Bi5AsSe3Te3 (P3m1)

The starting structure is that of BiSe (P-3m1), with 1/6 of the Bi replaced by As and 1/2 of the Se replaced by Te in one ordered arrangement.

PBE+D3(BJ): plane-wave DFT (GPAW), gave the structure
HSE06: hybrid DFT (VASP), at the PBE+D3(BJ) geometry
SevenNet-0+D3(BJ): machine-learned potential, relaxed for itself

Computing times, on virtual CPUs of a shared server
Method | k-points | One run
PBE+D3(BJ) (GPAW) | 7×7×1 | 4.2 min on 4 CPUs
HSE06 (VASP) | 4×4×1 | not given
SevenNet-0+D3(BJ) | n/a | under 1 s on 1 CPU
One run is the wall time to compute the 12-atom cell from scratch, at fixed geometry with those k-points, plus any analysis of its bands, orbitals and charges, which differs between methods.

The HSE06 k-mesh misses a band edge, which was reached by a step of 0.14 eV along the PBE+D3(BJ) bands. Spin-orbit coupling is left out of the properties listed below, though the crystal holds Bi and Te. A review of the runs doubts the band gap, as the k-points may have missed a band edge, or a crossing of bands.

Trigonal, P3m1 (No. 156), with a = 4.241 Å, c = 22.873 Å
As 1b (1/3, 2/3, 0.2949)
Se 1a (0, 0, 0.3503), 1b (1/3, 2/3, 0.7943), 1b (1/3, 2/3, 0.0626)
Te 1a (0, 0, 0.6347), 1c (2/3, 1/3, 0.2208), 1c (2/3, 1/3, 0.9549)
Bi 1c (2/3, 1/3, 0.4443), 1b (1/3, 2/3, 0.5225), 1c (2/3, 1/3, 0.7143), 1a (0, 0, 0.8768), 1a (0, 0, 0.1296)

At 0 K, SevenNet-0+D3(BJ) finds it unstable, with imaginary vibration in a supercell of 48 atoms (down to 27i cm⁻¹).

Property | PBE+D3(BJ) | HSE06 | SevenNet-0+D3(BJ)
Band gap (eV) | 0.24 | 0.41 | n/a
Formation energy (eV/atom) | −0.191 | n/a | −0.221
Volume per atom (Å³) | 29.70 | n/a | 30.10
Bulk modulus (GPa) | n/a | n/a | 48

The PBE+D3(BJ) gap is so narrow that the bands may be crossed or inverted. The tight-binding model GFN1-xTB disagrees on the volume per atom, giving 27.55 Å³.